Relaxed structures: HfSn2SiO8

One point defect at a time was put into HfSn2SiO8: O vacancy (site 1 of 4); O vacancy (site 4 of 4). The perfect cell has 24 atoms. Its lattice was held, and the atoms relaxed.

HfSn2SiO8 (Cmm2), relaxed in PBE (CP2K):
{"group": "Cmm2", "cell": {"a": 6.621, "b": 6.644, "c": 6.267}, "sites": [["Hf", "2a", 0, 0, 0.5147], ["O", "4d", 0.1903, 0, 0.2514], ["O", "4d", 0.2203, 0, 0.7425], ["O", "4e", 0, 0.3148, 0.533], ["O", "4e", 0, 0.3173, 0.9714], ["Si", "2b", 0, 0.5, 0.7492], ["Sn", "2a", 0, 0, 0.9879], ["Sn", "2b", 0, 0.5, 0.2518]]}

A neutral O vacancy (site 1 of 4) in HfSn2SiO8 (Cmm2), 24-atom cell, relaxed in PBEsol (VASP):
23
Lattice="0 0 6.5554 -6.57 0 0 3.285 -6.1727 3.2777" pbc="T T T"
O 0 -1.568 1.29
O -3.285 -1.54 1.957
Hf -3.285 -3.189 3.081
O -1.223 -5.974 3.296
O 1.223 -5.974 3.296
O -1.23 -3.242 3.347
O 1.23 -3.242 3.347
Sn 0 -1.533 3.304
Sn -3.285 -6.116 3.355
Si 0 -4.628 3.359
Sn -3.285 -0.027 3.412
O -3.285 -4.543 4.689
O 0 -4.658 5.162
O 0 -1.528 5.332
Sn -3.285 -1.521 6.31
O -2.081 -5.994 6.528
O 2.081 -5.994 6.528
Si -3.285 -4.615 6.486
O -4.497 -3.287 6.55
O -2.073 -3.287 6.55
Hf 0 -3.207 6.565
O 0 -4.565 8.072
O -3.285 -4.649 8.368

A neutral O vacancy (site 1 of 4) in HfSn2SiO8 (Cmm2), 24-atom cell, relaxed in PBE (CP2K):
23
Lattice="0 0 6.6207 -6.6441 0 0 3.322 -6.2674 3.3103" pbc="T T T"
O 0 -1.593 1.308
O -3.322 -1.575 2.093
Hf -3.322 -3.27 3.095
O -1.244 -3.308 3.35
O 1.244 -3.308 3.35
Sn -3.322 -6.208 3.413
O -1.222 -6.059 3.363
O 1.222 -6.059 3.363
Si 0 -4.705 3.382
Sn 0 -1.572 3.351
O -3.322 -4.589 4.75
O 0 -4.644 5.202
O 0 -1.569 5.407
Sn -3.322 -1.55 6.183
Sn 0 -6.22 6.629
O -2.113 -6.091 6.598
O 2.113 -6.091 6.598
Si -3.322 -4.674 6.569
O -4.556 -3.366 6.657
O -2.088 -3.366 6.657
Hf 0 -3.237 6.677
O 0 -4.663 8.132
O -3.322 -4.736 8.464

A neutral O vacancy (site 4 of 4) in HfSn2SiO8 (Cmm2), 24-atom cell, relaxed in PBEsol (VASP):
23
Lattice="0 0 6.5554 -6.57 0 0 3.285 -6.1727 3.2777" pbc="T T T"
O 0.028 -1.502 1.262
O -3.413 -1.516 2.012
Sn -3.132 -6.04 3.278
O -1.113 -6 3.278
O 1.321 -5.85 3.278
Si -0.021 -4.658 3.278
O -1.281 -3.278 3.278
O 1.157 -3.291 3.278
Hf -3.354 -3.102 3.278
Sn -0.069 -1.616 3.278
O -3.413 -1.516 4.543
O -3.244 -4.55 4.804
O -0.088 -4.546 5.154
O 0.028 -1.502 5.294
Sn -0.166 -6.096 6.555
O 1.931 -6.108 6.555
O -2.212 -6.025 6.555
Si -3.507 -4.837 6.555
O -4.416 -3.382 6.555
Hf 0.233 -3.116 6.555
Sn -2.716 -1.68 6.555
O -0.088 -4.546 7.957
O -3.244 -4.55 8.307

A neutral O vacancy (site 4 of 4) in HfSn2SiO8 (Cmm2), 24-atom cell, relaxed in PBE (CP2K):
23
Lattice="0 0 6.6207 -6.6441 0 0 3.322 -6.2674 3.3103" pbc="T T T"
O 0.025 -1.545 1.261
O -3.469 -1.557 2.049
Sn -3.145 -6.129 3.31
O -1.107 -6.063 3.31
O 1.331 -5.921 3.31
Si -0.014 -4.721 3.31
O -1.305 -3.327 3.31
O 1.169 -3.35 3.31
Hf -3.397 -3.148 3.31
Sn -0.077 -1.649 3.31
O -3.469 -1.557 4.572
O -3.278 -4.606 4.856
O -0.093 -4.596 5.22
O 0.025 -1.545 5.36
Sn -0.183 -6.19 6.621
O 1.955 -6.199 6.621
O -2.259 -6.114 6.621
Si -3.559 -4.919 6.621
O -4.464 -3.467 6.621
Hf 0.275 -3.174 6.621
Sn -2.716 -1.703 6.621
O -0.093 -4.596 8.022
O -3.278 -4.606 8.386
